Relaxed structures from a DFT study of Ti on Te's site in TeO2 (P41212)

They can include metastable forms and reference structures, such as a clean host or a free molecule. Learned potentials proposed many of the starting structures, and made any amorphous part.

A periodic cell (O32Te15Ti), relaxed in r2SCAN:
48
Lattice="-9.6885 0 0 0 -9.6885 0 -4.8443 -4.8443 7.7035" pbc="T T T"
Te -9.543 -4.731 0.005
Te -4.684 -4.683 0
O -7.902 -5.954 0.532
O -3.095 -6.024 0.51
O -8.301 -1.225 0.523
O -3.127 -1.164 0.466
O -8.878 -8.356 1.365
O -4.158 -8.439 1.408
O -4.124 -3.573 1.412
O -9.053 -3.638 1.466
Te -2.575 -7.138 1.943
Te -7.524 -2.277 1.877
Te -2.548 -2.253 1.895
Te -7.355 -7.077 1.954
O -10.92 -10.292 2.337
O -6.188 -10.35 2.437
O -10.964 -5.534 2.45
O -6.069 -5.478 2.479
O -8.585 -11.454 3.346
O -3.677 -11.417 3.305
O -8.497 -6.575 3.365
O -3.707 -6.615 3.354
Te -9.812 -9.804 3.793
Te -5.028 -9.871 3.85
Te -9.832 -4.987 3.851
Te -4.963 -4.968 3.912
O -11.458 -8.548 4.35
O -11.413 -3.644 4.337
O -6.571 -8.515 4.4
O -6.611 -3.739 4.355
O -10.32 -10.907 5.228
O -5.511 -11.028 5.266
O -10.382 -6.114 5.256
O -5.447 -6.071 5.373
Te -7.118 -12.369 5.826
Te -11.917 -12.195 5.752
Te -11.981 -7.42 5.762
Te -7.099 -7.389 5.812
O -8.478 -4.21 6.24
O -13.282 -9.003 6.296
O -8.416 -8.968 6.293
O -13.19 -4.035 6.337
O -6.064 -13.141 7.178
O -10.792 -12.742 7.171
O -6.008 -7.971 7.239
O -10.868 -7.937 7.196
Te -9.574 -14.388 7.699
Ti -14.197 -14.199 7.7

A periodic cell (O32Te15Ti, charge +2), relaxed in r2SCAN:
48
Lattice="-9.6885 0 0 0 -9.6885 0 -4.8443 -4.8443 7.7035" pbc="T T T"
Te -9.522 -4.679 0.02
Te -4.719 -4.696 0.019
O -7.894 -5.913 0.543
O -3.073 -5.897 0.514
O -2.995 -1.032 0.489
Ti -9.6 -9.527 0.686
O -8.199 -1.064 0.662
O -4.212 -8.318 1.354
O -9.034 -3.512 1.428
O -4.15 -3.458 1.359
O -8.947 -8.258 1.664
Te -2.587 -2.311 1.811
Te -2.568 -7.09 1.877
Te -7.411 -2.283 1.919
Te -7.282 -6.985 1.962
O -6.048 -10.389 2.334
O -10.592 -10.265 2.253
O -10.854 -5.605 2.404
O -5.914 -5.448 2.369
O -3.513 -11.306 3.291
O -3.587 -6.599 3.364
O -8.299 -6.374 3.433
O -8.33 -11.473 3.513
Te -5.011 -9.824 3.803
Te -9.743 -9.762 3.928
Te -9.829 -5.019 3.871
Te -4.93 -5.045 3.928
O -6.606 -3.808 4.302
O -11.419 -8.668 4.359
O -6.68 -8.68 4.367
O -11.639 -3.881 4.461
O -10.385 -11.105 5.129
O -5.478 -11.103 5.125
O -10.294 -6.252 5.214
O -5.51 -6.315 5.173
Te -7.107 -12.272 5.607
Te -11.951 -12.19 5.679
Te -11.957 -7.459 5.741
Te -7.125 -7.444 5.732
O -13.308 -8.994 6.25
O -8.56 -9.05 6.216
O -8.458 -4.083 6.245
O -4.564 -13.663 6.57
O -5.828 -13.07 7.057
O -11.022 -12.888 7.156
O -10.923 -7.951 7.231
O -6.091 -8.008 7.216
Te -9.533 -14.358 7.681

A periodic cell (O32Te15Ti, charge +4), relaxed in r2SCAN:
48
Lattice="-9.6885 0 0 0 -9.6885 0 -4.8443 -4.8443 7.7035" pbc="T T T"
Te -4.728 -4.646 0.025
Te -9.465 -4.646 0.087
O -3.001 -1.016 0.448
O -3.109 -5.804 0.514
O -8.014 -5.974 0.648
O -8.178 -1.058 0.747
Ti -9.623 -9.553 0.751
O -4.205 -8.292 1.315
O -4.196 -3.42 1.381
O -9.018 -3.467 1.47
O -8.998 -8.274 1.748
Te -2.603 -7.049 1.839
Te -2.599 -2.291 1.773
Te -7.322 -2.279 1.932
Te -7.302 -7.069 2.046
O -5.98 -10.401 2.288
O -10.595 -10.322 2.301
O -10.821 -5.599 2.377
O -5.933 -5.538 2.366
O -3.479 -11.296 3.295
O -3.586 -6.601 3.371
O -8.171 -11.511 3.646
O -8.23 -6.51 3.631
Te -4.937 -9.849 3.76
Te -9.87 -4.985 3.89
Te -4.948 -5.045 3.904
Te -9.811 -9.697 3.962
O -6.658 -8.637 4.245
O -6.592 -3.812 4.221
O -11.433 -8.633 4.357
O -11.557 -3.822 4.385
O -5.501 -11.092 5.08
O -10.385 -11.056 5.185
O -10.396 -6.201 5.234
O -5.571 -6.244 5.244
Te -7.177 -12.202 5.42
Te -7.099 -7.478 5.648
Te -11.928 -12.18 5.665
Te -11.976 -7.421 5.756
O -8.505 -4.084 6.142
O -8.624 -8.93 6.174
O -13.268 -9.03 6.297
O -4.502 -13.79 6.57
O -5.754 -13.301 7.003
O -6.126 -8.182 7.137
O -11.022 -12.866 7.153
O -10.952 -7.897 7.252
Te -9.534 -14.32 7.625

A periodic cell (O32Te15Ti, charge -2), relaxed in r2SCAN:
48
Lattice="-9.6885 0 0 0 -9.6885 0 -4.8443 -4.8443 7.7035" pbc="T T T"
Ti -9.393 -9.168 0.032
Te -4.622 -4.716 0.007
Te -9.543 -4.799 0.102
O -9.525 -1.239 0.448
O -7.862 -6.055 0.513
O -3.04 -6.103 0.486
O -3.12 -1.139 0.521
O -4.189 -8.426 1.42
O -3.949 -3.646 1.391
Te -7.708 -1.368 1.386
O -9.125 -8.173 1.55
O -9.197 -3.835 1.626
Te -2.414 -2.182 1.921
Te -7.406 -7.153 1.97
Te -2.56 -7.183 1.964
O -6.035 -5.556 2.397
O -5.873 -10.485 2.476
O -11.14 -10.147 2.545
O -10.957 -5.647 2.495
O -8.542 -11.047 3.146
O -3.702 -6.61 3.34
O -3.595 -11.531 3.364
O -8.391 -6.515 3.453
Te -9.847 -9.689 3.844
Te -9.796 -4.965 3.811
Te -4.864 -9.941 3.909
Te -4.995 -5.007 3.855
O -6.639 -3.78 4.304
O -11.376 -3.615 4.282
O -6.535 -8.618 4.358
O -11.569 -8.462 4.459
O -10.27 -10.916 5.204
O -5.501 -6.169 5.248
O -5.431 -11.101 5.291
O -10.398 -6.064 5.251
Te -7.12 -12.332 5.708
Te -11.909 -12.227 5.737
Te -7.082 -7.496 5.771
Te -11.948 -7.373 5.916
O -8.387 -9.105 6.229
O -8.43 -4.189 6.264
O -13.114 -4.059 6.319
O -13.215 -8.942 6.473
O -6.064 -13.046 7.089
O -10.732 -12.743 7.127
O -6.073 -8.162 7.192
O -10.656 -7.93 7.161
Te -9.551 -14.382 7.695

A periodic cell (O32Te15Ti, charge -1, atomic moments summing to 0.7 μB), relaxed in r2SCAN:
48
Lattice="-9.6885 0 0 0 -9.6885 0 -4.8443 -4.8443 7.7035" pbc="T T T"
Te -4.719 -9.532 0.013
Te -9.561 -4.736 0.024
Te -4.707 -4.65 0.001
O -8.84 -1.339 0.359
O -7.949 -6.047 0.504
O -3.108 -6.01 0.505
O -3.109 -1.131 0.49
O -8.792 -8.483 1.398
O -4.149 -8.416 1.419
O -4.11 -3.547 1.397
O -9.018 -3.698 1.484
Te -7.54 -2.122 1.757
Te -7.373 -7.142 1.935
Te -2.574 -7.115 1.942
Te -2.515 -2.223 1.917
O -11.005 -10.258 2.426
O -6.086 -10.31 2.506
O -10.961 -5.513 2.454
O -6.078 -5.477 2.454
O -8.598 -11.386 3.305
O -3.668 -11.444 3.33
O -8.512 -6.609 3.345
O -3.7 -6.585 3.348
Te -9.801 -9.788 3.805
Te -9.801 -4.975 3.838
Te -4.949 -9.849 3.919
Te -4.998 -4.939 3.882
O -11.336 -3.583 4.306
O -11.479 -8.507 4.379
O -6.554 -8.528 4.425
O -6.628 -3.728 4.362
O -5.471 -11.03 5.308
O -10.297 -10.871 5.263
O -10.388 -6.071 5.254
O -5.472 -6.063 5.333
Te -7.123 -12.315 5.798
Te -11.917 -12.205 5.752
Te -12.009 -7.384 5.778
Te -7.103 -7.383 5.808
O -13.284 -8.975 6.332
O -8.457 -8.942 6.274
O -8.477 -4.164 6.261
O -13.141 -4.055 6.255
O -6.07 -13.058 7.164
O -10.802 -12.747 7.187
O -6.069 -8.021 7.238
O -10.874 -7.907 7.192
Ti -14.221 -14.177 7.622

A periodic cell (O32Te15Ti, charge +3, atomic moments summing to 0.9 μB), relaxed in r2SCAN:
48
Lattice="-9.6885 0 0 0 -9.6885 0 -4.8443 -4.8443 7.7035" pbc="T T T"
Te -9.508 -4.664 0.023
Te -4.756 -4.653 0.03
O -7.927 -5.973 0.518
O -3.105 -5.785 0.503
O -2.903 -0.96 0.534
O -8.203 -1.114 0.767
Ti -9.672 -9.657 0.867
O -4.218 -8.253 1.283
O -4.203 -3.379 1.347
O -8.967 -3.545 1.458
O -9.011 -8.291 1.667
Te -2.59 -7.043 1.805
Te -2.598 -2.309 1.824
Te -7.304 -7.028 1.944
Te -7.313 -2.347 1.904
O -6.045 -10.381 2.316
O -5.924 -5.492 2.33
O -10.552 -10.333 2.43
O -10.852 -5.606 2.372
O -3.514 -11.286 3.306
O -3.58 -6.603 3.33
O -8.309 -6.424 3.427
O -8.196 -11.562 3.636
Te -5.001 -9.809 3.779
Te -9.82 -5.035 3.841
Te -4.914 -5.048 3.856
Te -9.776 -9.633 4.08
O -6.603 -3.838 4.255
O -6.665 -8.654 4.38
O -11.429 -8.641 4.413
O -11.581 -3.801 4.374
O -5.541 -11.106 5.067
O -10.334 -11.049 5.247
O -5.454 -6.28 5.166
O -10.342 -6.236 5.198
Te -7.259 -12.165 5.338
Te -11.906 -12.178 5.655
Te -7.069 -7.388 5.726
Te -12.008 -7.383 5.773
O -8.645 -8.974 6.196
O -8.476 -4.078 6.162
O -13.294 -8.984 6.25
O -4.552 -4.168 6.616
O -5.756 -13.42 7.049
O -11.054 -12.964 7.129
O -6.06 -7.97 7.221
O -10.993 -7.85 7.279
Te -9.499 -14.342 7.635

A periodic cell (O32Te15Ti, charge +3, net moment 1 μB), relaxed in HSE06:
48
Lattice="-9.6885 0 0 0 -9.6885 0 -4.8443 -4.8443 7.7035" pbc="T T T"
Te -9.498 -4.65 0.03
Te -4.744 -4.646 0.026
O -7.933 -5.967 0.529
O -3.123 -5.773 0.519
O -2.939 -0.959 0.525
O -8.194 -1.115 0.8
Ti -9.63 -9.644 0.904
O -4.218 -8.233 1.257
O -4.213 -3.378 1.347
O -8.944 -3.551 1.462
O -8.997 -8.3 1.673
Te -2.605 -7.039 1.798
Te -2.638 -2.292 1.806
Te -7.307 -7.005 1.947
Te -7.302 -2.344 1.905
O -6.046 -10.388 2.318
O -5.92 -5.512 2.343
O -10.534 -10.311 2.442
O -10.859 -5.615 2.376
O -3.518 -11.272 3.29
O -3.584 -6.6 3.318
O -8.321 -6.418 3.417
O -8.167 -11.587 3.639
Te -5.016 -9.825 3.773
Te -9.835 -5.048 3.836
Te -4.916 -5.068 3.861
Te -9.803 -9.609 4.087
O -6.579 -3.863 4.27
O -6.657 -8.667 4.39
O -11.433 -8.634 4.425
O -11.574 -3.792 4.364
O -5.548 -11.112 5.049
O -10.34 -11.036 5.231
O -5.448 -6.308 5.152
O -10.367 -6.238 5.185
Te -7.248 -12.18 5.313
Te -11.891 -12.175 5.632
Te -7.044 -7.399 5.723
Te -12.005 -7.38 5.782
O -8.511 -4.066 6.138
O -8.65 -8.962 6.206
O -13.295 -8.958 6.269
O -4.553 -13.873 6.657
O -5.717 -13.477 7.095
O -11.05 -12.953 7.098
O -6.062 -7.986 7.215
O -10.994 -7.852 7.271
Te -9.508 -14.312 7.614

A periodic cell (O32Te15Ti, charge +2), relaxed in HSE06:
48
Lattice="-9.6885 0 0 0 -9.6885 0 -4.8443 -4.8443 7.7035" pbc="T T T"
Te -9.509 -4.662 0.023
Te -4.706 -4.683 0.02
O -7.899 -5.907 0.546
O -3.091 -5.897 0.528
O -3.022 -1.034 0.485
Ti -9.574 -9.502 0.695
O -8.207 -1.043 0.671
O -4.203 -8.311 1.35
O -9.026 -3.508 1.427
O -4.145 -3.458 1.361
O -8.937 -8.26 1.642
Te -2.611 -2.298 1.801
Te -2.582 -7.076 1.888
Te -7.43 -2.26 1.921
Te -7.289 -6.965 1.957
O -10.577 -10.238 2.239
O -6.043 -10.396 2.35
O -10.856 -5.615 2.41
O -5.914 -5.463 2.382
O -3.51 -11.299 3.28
O -3.589 -6.589 3.367
O -8.31 -6.373 3.417
O -8.342 -11.456 3.5
Te -5.022 -9.843 3.817
Te -9.754 -9.766 3.914
Te -4.944 -5.063 3.938
Te -9.837 -5.038 3.868
O -6.599 -3.816 4.317
O -11.4 -8.667 4.365
O -6.669 -8.694 4.375
O -11.626 -3.878 4.45
O -10.397 -11.095 5.112
O -5.486 -11.115 5.133
O -10.303 -6.251 5.21
O -5.519 -6.332 5.165
Te -7.091 -12.296 5.62
Te -11.927 -12.198 5.659
Te -11.937 -7.471 5.742
Te -7.111 -7.466 5.731
O -8.552 -9.046 6.229
O -13.301 -8.979 6.263
O -8.465 -4.074 6.251
O -4.589 -13.681 6.585
O -5.834 -13.099 7.059
O -11.012 -12.887 7.13
O -10.914 -7.961 7.223
O -6.091 -8.024 7.207
Te -9.527 -14.338 7.684

A periodic cell (O32Te15Ti), relaxed in HSE06:
48
Lattice="-9.6885 0 0 0 -9.6885 0 -4.8443 -4.8443 7.7035" pbc="T T T"
Te -9.526 -4.713 0.007
Te -4.667 -4.667 0
O -3.106 -6.025 0.506
O -7.911 -5.949 0.535
O -8.319 -1.21 0.517
O -3.141 -1.167 0.469
O -4.144 -8.439 1.402
O -8.877 -8.347 1.362
O -4.117 -3.574 1.41
O -9.04 -3.634 1.465
Te -7.373 -7.067 1.948
Te -2.592 -7.119 1.94
Te -7.561 -2.242 1.876
Te -2.566 -2.242 1.892
O -10.924 -10.305 2.341
O -6.186 -10.365 2.44
O -10.96 -5.546 2.453
O -6.069 -5.49 2.479
O -3.681 -11.407 3.298
O -3.703 -6.601 3.349
O -8.587 -11.444 3.355
O -8.497 -6.562 3.357
Te -9.834 -9.823 3.793
Te -5.044 -9.888 3.852
Te -9.845 -4.999 3.852
Te -4.979 -4.988 3.911
O -6.6 -3.74 4.349
O -11.401 -3.647 4.345
O -11.444 -8.543 4.356
O -6.562 -8.52 4.405
O -10.334 -10.907 5.229
O -5.523 -11.028 5.264
O -10.393 -6.112 5.254
O -5.461 -6.072 5.368
Te -7.088 -12.401 5.829
Te -11.906 -12.216 5.757
Te -11.966 -7.432 5.765
Te -7.084 -7.411 5.814
O -8.473 -4.199 6.241
O -13.281 -8.989 6.303
O -8.418 -8.959 6.294
O -13.184 -4.034 6.341
O -6.049 -13.161 7.183
O -10.788 -12.752 7.169
O -6.009 -7.985 7.237
O -10.869 -7.95 7.197
Te -9.555 -14.369 7.696
Ti -14.166 -14.17 7.701

A periodic cell (O32Te15Ti, charge -1, net moment 1 μB), relaxed in HSE06:
48
Lattice="-9.6885 0 0 0 -9.6885 0 -4.8443 -4.8443 7.7035" pbc="T T T"
Te -4.696 -9.512 0.02
Te -9.529 -4.713 0.032
O -9.092 -1.271 0.379
O -7.927 -6.018 0.515
O -3.093 -6.013 0.507
O -3.128 -1.134 0.503
O -8.801 -8.433 1.404
O -4.125 -8.409 1.417
O -4.082 -3.558 1.388
O -9 -3.669 1.475
Te -7.584 -2.068 1.741
Te -7.386 -7.125 1.932
Te -2.573 -7.097 1.947
Te -2.517 -2.205 1.917
O -10.934 -5.523 2.449
O -6.056 -10.359 2.486
O -11.057 -10.25 2.467
O -6.068 -5.489 2.453
O -3.667 -11.467 3.338
O -8.598 -11.308 3.28
O -8.5 -6.592 3.347
O -3.678 -6.556 3.347
Te -9.836 -9.787 3.811
Te -9.8 -4.995 3.843
Te -4.958 -9.902 3.906
Te -5.011 -4.96 3.879
O -11.317 -3.605 4.32
O -6.53 -8.553 4.416
O -11.506 -8.485 4.381
O -6.628 -3.74 4.366
O -10.302 -10.873 5.249
O -10.388 -6.085 5.247
O -5.488 -11.05 5.299
O -5.489 -6.078 5.31
Te -7.118 -12.344 5.791
Te -11.907 -12.248 5.76
Te -11.984 -7.39 5.789
Te -7.08 -7.43 5.8
O -13.279 -8.952 6.338
O -8.439 -8.962 6.268
O -8.473 -4.169 6.264
O -13.101 -4.069 6.285
O -6.078 -13.069 7.156
O -10.775 -12.747 7.182
O -6.068 -8.065 7.228
O -10.846 -7.936 7.181
Ti -14.225 -14.128 7.636
Te -9.518 -9.492 7.702

A periodic cell (O32Te15Ti, charge -2), relaxed in HSE06:
48
Lattice="-9.6885 0 0 0 -9.6885 0 -4.8443 -4.8443 7.7035" pbc="T T T"
Ti -9.399 -9.142 0.029
Te -4.599 -4.708 0.016
Te -9.522 -4.784 0.106
O -9.535 -1.18 0.419
O -3.043 -6.108 0.501
O -7.853 -6.044 0.509
O -3.127 -1.139 0.527
O -4.17 -8.433 1.416
O -3.929 -3.649 1.388
Te -7.741 -1.329 1.364
O -9.138 -8.141 1.52
O -9.185 -3.84 1.621
Te -2.428 -2.17 1.924
Te -2.566 -7.17 1.973
Te -7.434 -7.144 1.963
O -6.035 -5.575 2.397
O -5.886 -10.504 2.457
O -10.963 -5.65 2.505
O -11.141 -10.159 2.555
O -8.555 -11.035 3.121
O -3.699 -6.602 3.341
O -3.598 -11.523 3.361
O -8.405 -6.508 3.439
Te -9.811 -4.978 3.817
Te -5.01 -5.029 3.847
Te -4.891 -9.965 3.888
Te -9.854 -9.708 3.852
O -6.634 -3.793 4.314
O -11.377 -3.621 4.299
O -6.525 -8.624 4.359
O -11.547 -8.45 4.474
O -10.269 -10.923 5.201
O -5.514 -6.169 5.241
O -5.455 -11.113 5.268
O -10.407 -6.054 5.258
Te -7.108 -12.354 5.71
Te -11.904 -12.25 5.75
Te -7.061 -7.52 5.772
Te -11.928 -7.397 5.936
O -8.369 -9.105 6.242
O -8.429 -4.185 6.27
O -13.123 -4.037 6.338
O -13.204 -8.928 6.481
O -6.062 -13.043 7.095
O -10.732 -12.762 7.131
O -6.05 -8.161 7.187
O -10.64 -7.953 7.171
Te -9.535 -14.375 7.699

A periodic cell (O32Te15Ti, charge +4), relaxed in HSE06:
48
Lattice="-9.6885 0 0 0 -9.6885 0 -4.8443 -4.8443 7.7035" pbc="T T T"
Te -9.45 -4.725 0.217
O -3.078 -0.862 0.392
O -3.088 -5.637 0.456
Ti -9.472 -9.421 0.737
O -8.108 -1.013 0.837
O -7.965 -5.879 0.873
O -4.22 -8.136 1.237
O -4.189 -3.275 1.296
O -9.058 -3.396 1.457
Te -2.551 -2.195 1.592
Te -2.617 -6.944 1.748
O -8.889 -8.168 1.816
Te -7.303 -2.308 1.926
Te -7.173 -7.119 2.037
O -5.866 -10.5 2.25
O -10.595 -10.199 2.209
O -10.857 -5.524 2.432
O -5.928 -5.503 2.359
O -3.321 -11.28 3.197
O -3.568 -6.519 3.284
O -8.067 -11.638 3.691
Te -4.847 -10.06 3.757
Te -9.95 -9.672 3.921
Te -4.982 -5.096 3.935
O -7.932 -6.841 3.958
Te -10.074 -4.892 4.011
O -6.659 -9.171 4.427
O -11.519 -8.635 4.356
O -6.696 -4.135 4.4
O -11.646 -3.822 4.491
O -5.336 -11.508 4.865
O -10.47 -11.063 5.11
O -5.498 -6.555 5.062
O -10.534 -6.219 5.234
Te -7.126 -12.315 5.386
Te -7.009 -7.697 5.433
Te -12.029 -12.107 5.715
Te -12.093 -7.444 5.771
O -8.691 -8.488 6.08
O -8.73 -3.945 6.093
O -13.306 -9.098 6.389
O -4.371 -13.813 6.604
O -5.645 -13.325 7.087
O -6.32 -7.91 7.12
O -11.185 -12.731 7.227
O -11.034 -7.87 7.246
Te -9.565 -14.251 7.649
Te -9.514 -9.314 7.642

A periodic cell (O32Te15Ti, charge +3, net moment 1 μB), relaxed in DD-RSH-CAM:
48
Lattice="-9.6885 0 0 0 -9.6885 0 -4.8443 -4.8443 7.7035" pbc="T T T"
Te -9.464 -4.624 0.039
Te -4.741 -4.611 0.03
O -2.999 -0.944 0.532
O -7.933 -5.929 0.559
O -3.152 -5.705 0.568
Ti -9.59 -9.629 0.928
O -8.182 -1.121 0.853
O -4.191 -8.191 1.192
O -4.23 -3.345 1.333
O -8.924 -3.534 1.451
O -8.967 -8.263 1.659
Te -2.625 -7.004 1.78
Te -2.691 -2.263 1.791
Te -7.299 -2.345 1.927
Te -7.323 -6.977 1.951
O -6.069 -10.407 2.343
O -10.531 -10.261 2.449
O -10.88 -5.624 2.393
O -5.945 -5.51 2.369
O -3.546 -11.259 3.27
O -3.606 -6.597 3.282
O -8.34 -6.404 3.399
O -8.13 -11.642 3.654
Te -5.046 -9.849 3.777
Te -9.85 -5.067 3.824
Te -4.929 -5.106 3.862
Te -9.836 -9.596 4.085
O -6.547 -3.914 4.33
O -6.652 -8.718 4.43
O -11.546 -3.787 4.372
O -11.432 -8.633 4.451
O -5.568 -11.151 5.01
O -5.462 -6.367 5.103
O -10.395 -6.249 5.147
O -10.361 -11.025 5.185
Te -7.236 -12.219 5.303
Te -11.863 -12.173 5.609
Te -7.024 -7.437 5.724
Te -11.987 -7.379 5.788
O -8.528 -4.07 6.12
O -8.642 -8.953 6.238
O -13.257 -8.93 6.309
O -4.546 -4.268 6.685
O -5.696 -13.587 7.113
O -11.013 -12.914 7.063
O -6.03 -7.988 7.195
O -10.962 -7.84 7.239
Te -9.513 -14.273 7.593

A periodic cell (O32Te15Ti, charge +2), relaxed in DD-RSH-CAM:
48
Lattice="-9.6885 0 0 0 -9.6885 0 -4.8443 -4.8443 7.7035" pbc="T T T"
Te -4.694 -4.67 0.018
Te -9.476 -4.637 0.02
O -3.075 -1.03 0.525
O -7.885 -5.854 0.579
O -3.112 -5.85 0.582
Ti -9.574 -9.477 0.711
O -8.206 -1.008 0.695
O -4.181 -8.283 1.32
O -4.159 -3.447 1.348
O -9.019 -3.48 1.397
O -8.92 -8.202 1.595
Te -2.673 -2.301 1.807
Te -2.598 -7.047 1.892
Te -7.468 -2.223 1.922
Te -7.302 -6.933 1.955
O -10.567 -10.187 2.234
O -6.065 -10.411 2.393
O -10.877 -5.621 2.433
O -5.943 -5.467 2.415
O -3.539 -11.316 3.28
O -3.614 -6.568 3.345
O -8.336 -6.372 3.392
O -8.392 -11.425 3.456
Te -5.053 -9.882 3.843
Te -9.759 -9.776 3.892
Te -9.841 -5.06 3.857
Te -4.965 -5.092 3.947
O -11.371 -8.678 4.38
O -6.655 -8.748 4.425
O -11.579 -3.878 4.445
O -6.598 -3.846 4.355
O -5.498 -11.163 5.127
O -10.413 -11.096 5.054
O -5.55 -6.378 5.119
O -10.315 -6.262 5.177
Te -11.877 -12.207 5.631
Te -7.069 -12.35 5.654
Te -11.898 -7.486 5.733
Te -7.095 -7.509 5.74
O -8.507 -9.053 6.274
O -13.257 -8.962 6.295
O -8.433 -4.092 6.28
O -4.646 -13.735 6.584
O -5.861 -13.144 7.053
O -10.939 -12.855 7.082
O -10.854 -7.973 7.173
O -6.054 -8.027 7.185
Te -9.515 -14.31 7.689

A periodic cell (O32Te15Ti), relaxed in DD-RSH-CAM:
48
Lattice="-9.6885 0 0 0 -9.6885 0 -4.8443 -4.8443 7.7035" pbc="T T T"
Te -9.503 -4.691 0.004
Te -4.652 -4.652 -0.001
O -3.121 -5.987 0.545
O -3.157 -1.141 0.501
O -7.917 -5.909 0.568
O -8.362 -1.167 0.556
O -8.878 -8.288 1.344
O -4.124 -8.407 1.369
O -9.045 -3.602 1.435
O -4.116 -3.549 1.38
Te -2.604 -7.091 1.939
Te -7.59 -2.227 1.87
Te -2.603 -2.224 1.895
Te -7.401 -7.036 1.951
O -10.964 -10.323 2.387
O -6.221 -10.38 2.471
O -10.98 -5.551 2.479
O -6.088 -5.502 2.504
O -8.621 -11.433 3.32
O -3.721 -11.406 3.272
O -3.715 -6.586 3.322
O -8.519 -6.542 3.335
Te -9.863 -9.838 3.798
Te -5.073 -9.917 3.852
Te -9.862 -5.017 3.852
Te -4.997 -5.018 3.906
O -11.429 -8.556 4.381
O -6.558 -8.559 4.432
O -6.589 -3.773 4.381
O -11.382 -3.668 4.368
O -5.538 -11.062 5.233
O -10.344 -10.929 5.203
O -10.398 -6.131 5.227
O -5.477 -6.113 5.322
Te -7.07 -12.434 5.832
Te -11.878 -12.241 5.754
Te -11.934 -7.448 5.766
Te -7.068 -7.444 5.81
O -13.25 -8.969 6.336
O -8.39 -8.959 6.325
O -8.444 -4.201 6.27
O -13.126 -4.035 6.36
O -6.007 -13.203 7.145
O -10.749 -12.759 7.136
O -10.83 -7.964 7.16
O -5.983 -8 7.203
Te -9.535 -14.348 7.699
Ti -14.128 -14.129 7.702

A periodic cell (O32Te15Ti, charge -1, net moment 1 μB), relaxed in DD-RSH-CAM:
48
Lattice="-9.6885 0 0 0 -9.6885 0 -4.8443 -4.8443 7.7035" pbc="T T T"
Te -4.672 -9.486 0.024
Te -9.5 -4.691 0.016
O -7.914 -5.965 0.549
O -3.069 -6 0.53
O -9.198 -1.182 0.502
O -3.149 -1.106 0.539
O -4.043 -3.557 1.348
O -4.107 -8.382 1.392
O -8.847 -8.326 1.412
O -9.008 -3.632 1.437
Te -7.653 -2.027 1.701
Te -7.4 -7.076 1.94
Te -2.577 -7.08 1.95
Te -2.549 -2.185 1.922
O -6.096 -10.381 2.474
O -11.141 -10.256 2.54
O -10.932 -5.548 2.476
O -6.058 -5.505 2.451
O -8.625 -11.254 3.239
O -3.727 -11.49 3.302
O -3.679 -6.535 3.322
O -8.478 -6.533 3.351
Te -9.888 -9.794 3.823
Te -9.815 -5.005 3.849
Te -4.996 -9.948 3.879
Te -5.021 -5.004 3.876
O -6.534 -8.603 4.416
O -11.501 -8.481 4.407
O -6.625 -3.799 4.382
O -11.327 -3.642 4.359
O -5.526 -11.097 5.244
O -10.322 -10.891 5.23
O -10.387 -6.107 5.224
O -5.5 -6.148 5.252
Te -7.112 -12.38 5.763
Te -11.892 -12.282 5.777
Te -7.054 -7.483 5.783
Te -11.937 -7.404 5.818
O -8.382 -8.994 6.286
O -8.444 -4.176 6.289
O -13.233 -8.931 6.368
O -13.057 -4.075 6.361
O -6.052 -13.075 7.111
O -10.762 -7.977 7.131
O -10.731 -12.743 7.155
O -6.017 -8.087 7.18
Ti -14.229 -14.061 7.677
Te -9.472 -9.501 7.695

A periodic cell (O32Te15Ti, charge -2), relaxed in DD-RSH-CAM:
48
Lattice="-9.6885 0 0 0 -9.6885 0 -4.8443 -4.8443 7.7035" pbc="T T T"
Te -4.669 -9.505 0.004
Ti -9.414 -9.069 0.013
Te -4.562 -4.703 0.019
Te -9.484 -4.768 0.099
O -9.55 -1.097 0.41
O -3.038 -6.087 0.541
O -7.836 -5.999 0.54
O -3.146 -1.114 0.563
Te -7.76 -1.266 1.341
O -4.154 -8.411 1.396
O -3.91 -3.631 1.36
O -9.16 -8.062 1.482
O -9.201 -3.839 1.605
Te -2.457 -2.156 1.926
Te -7.478 -7.116 1.969
Te -2.579 -7.149 1.987
O -6.054 -5.604 2.432
O -5.906 -10.512 2.465
O -10.996 -5.65 2.541
O -11.168 -10.179 2.579
O -8.591 -11.014 3.062
O -3.626 -11.525 3.334
O -3.718 -6.603 3.328
O -8.446 -6.485 3.421
Te -9.875 -9.731 3.839
Te -9.84 -4.995 3.828
Te -4.917 -10.011 3.886
Te -5.033 -5.08 3.86
O -6.631 -3.856 4.348
O -11.382 -3.641 4.333
O -6.515 -8.673 4.387
O -11.516 -8.455 4.501
O -5.488 -11.17 5.223
O -10.257 -10.94 5.163
O -5.524 -6.228 5.219
O -10.412 -6.063 5.249
Te -7.114 -12.388 5.684
Te -11.884 -12.261 5.756
Te -7.031 -7.571 5.777
Te -11.892 -7.428 5.959
O -8.317 -9.129 6.277
O -8.413 -4.187 6.296
O -13.109 -13.67 6.359
O -13.149 -8.915 6.518
O -6.073 -13.031 7.065
O -10.703 -12.767 7.101
O -10.583 -7.985 7.138
O -5.987 -8.163 7.161
